Crystal record: Mg2ZrTiPd4Bi4 (I-4)

Mg2ZrTiPd4Bi4 was modelled from MgZrNi2Bi2 (I-42d) by replacing 50% of the Zr by Ti in an ordered pattern, then replacing Ni by Pd.

We optimised the atoms and lattice with plane-wave r2SCAN in VASP, keeping the symmetry. For comparison we relaxed it with the machine-learned potential SevenNet-l3i5.

Computing times, on virtual CPUs of a shared Intel Xeon server
Method | k-points | One run
r2SCAN (VASP) | 6×6×6 | not given
r2SCAN (GPAW) | 6×6×6 | 63 min on 8 CPUs
HSE06 (VASP) | 3×3×3 | not given
SevenNet-l3i5 | n/a | under 1 s on 1 CPU
One run is the wall time to compute the 12-atom cell from scratch, at fixed geometry with those k-points, plus any analysis of its bands, orbitals and charges, which differs between methods.

Property | r2SCAN | SevenNet-l3i5
Formation energy (eV/atom) | −0.551 | −0.496
Volume per atom (Å³) | 22.17 | 22.89
Bulk modulus (GPa) | n/a | 83

It has no band gap in r2SCAN.

At 0 K, SevenNet-l3i5 finds no imaginary vibration at the zone centre.

The crystal is tetragonal (I-4). Its primitive cell in extended XYZ format, in Å:
12
Lattice="-3.2088 3.2088 6.4587 3.2088 -3.2088 6.4587 3.2088 3.2088 -6.4587" pbc="T T T"
Mg 0 3.209 3.229
Mg 0 0 0
Pd 1.639 1.499 4.818
Pd 4.708 1.57 1.641
Pd 1.57 1.71 -1.641
Pd -1.499 1.639 8.1
Ti 3.209 0 3.229
Zr 0 0 6.459
Bi 0 3.209 6.384
Bi 0 3.209 0.075
Bi 0 0 9.746
Bi 0 0 3.172